Relaxed structures: LaBiSc2O6

In LaBiSc2O6 at 2.5 GPa, every Sc atom was replaced by Al, Ti or Lu. Each began in the structure of LaBiSc2O6, and the atoms and the lattice relaxed at 2.5 GPa within its symmetry.

LaBiAl2O6 (P3m1), at 2.5 GPa, relaxed in PBE (VASP):
{"group": "P3m1", "cell": {"a": 3.431, "c": 13.056}, "sites": [["Al", "1c", "2/3", "1/3", 0.3371], ["Al", "1c", "2/3", "1/3", 0.8415], ["Bi", "1b", "1/3", "2/3", 0.5977], ["La", "1b", "1/3", "2/3", 0.0938], ["O", "1a", 0, 0, 0.0062], ["O", "1a", 0, 0, 0.5062], ["O", "1b", "1/3", "2/3", 0.3528], ["O", "1b", "1/3", "2/3", 0.8574], ["O", "1c", "2/3", "1/3", 0.2017], ["O", "1c", "2/3", "1/3", 0.7056]]}

LaBiTi2O6 (P3m1), at 2.5 GPa, relaxed in PBE (VASP):
{"group": "P3m1", "cell": {"a": 3.456, "c": 13.219}, "sites": [["Bi", "1b", "1/3", "2/3", 0.5889], ["La", "1b", "1/3", "2/3", 0.1086], ["O", "1a", 0, 0, 0.0179], ["O", "1a", 0, 0, 0.4341], ["O", "1b", "1/3", "2/3", 0.3244], ["O", "1b", "1/3", "2/3", 0.8761], ["O", "1c", "2/3", "1/3", 0.2052], ["O", "1c", "2/3", "1/3", 0.7329], ["Ti", "1c", "2/3", "1/3", 0.3481], ["Ti", "1c", "2/3", "1/3", 0.8639]]}

LaBiLu2O6 (P3m1), at 2.5 GPa, relaxed in PBE (VASP):
{"group": "P3m1", "cell": {"a": 3.714, "c": 11.905}, "sites": [["Bi", "1b", "1/3", "2/3", 0.6161], ["La", "1b", "1/3", "2/3", 0.1177], ["Lu", "1c", "2/3", "1/3", 0.3712], ["Lu", "1c", "2/3", "1/3", 0.8695], ["O", "1a", 0, 0, 0.4924], ["O", "1a", 0, 0, 0.9945], ["O", "1b", "1/3", "2/3", 0.3327], ["O", "1b", "1/3", "2/3", 0.8309], ["O", "1c", "2/3", "1/3", 0.1879], ["O", "1c", "2/3", "1/3", 0.6871]]}
